Trigonal AsAl2CNO from first principles

This crystal was built from ScAl2CNO (R-3m) by replacing Sc by As.

VASP relaxed the cell in r2SCAN, with PBE PAW potentials (C, N, O, Al, As), a 520 eV cutoff, Gaussian smearing of 0.02 eV. A copy was also relaxed with the machine-learned potential MACE-MPA-0+D3(BJ).

Computing times, on virtual CPUs of a shared Intel Xeon server
Method | k-points | One run
r2SCAN (VASP) | 9×9×9 | 3.9 min on 2 CPUs
mTASK (VASP) | 9×9×9 | 4.7 min on 1 CPU
HSE06 (VASP) | 5×5×5 | 7.3 min on 16 CPUs
MACE-MPA-0+D3(BJ) | n/a | under 1 s on 1 CPU
One run is the wall time to compute the 12-atom cell from scratch, at fixed geometry with those k-points, plus any analysis of its bands, orbitals and charges, which differs between methods.

A machine-learned potential finds that this structure, once disturbed, distorts and gains at least 70 meV per atom. The formation energy's elemental references include diamond-cubic C.

Method | Formation energy (eV/atom) | Volume per atom (Å³) | Bulk modulus (GPa)
r2SCAN | −0.709 | 11.38 | n/a
MACE-MPA-0+D3(BJ) | −0.760 | 11.41 | 172

It has no band gap in r2SCAN.

At 0 K, MACE-MPA-0+D3(BJ) finds it unstable, with imaginary vibration at the zone centre (down to 74i cm⁻¹).

data_AsAl2CNO
_symmetry_space_group_name_H-M 'R-3m'
_symmetry_Int_Tables_number 166
_cell_length_a 3.228
_cell_length_b 3.228
_cell_length_c 45.381
_cell_angle_alpha 90
_cell_angle_beta 90
_cell_angle_gamma 120
loop_
_atom_site_label
_atom_site_fract_x
_atom_site_fract_y
_atom_site_fract_z
C1 0 0 0.1999
N1 0 0 0.075
O1 0 0 0.3088
Al1 0 0 0.1175
Al2 0 0 0.2684
As1 0 0 0
As2 0 0 0.5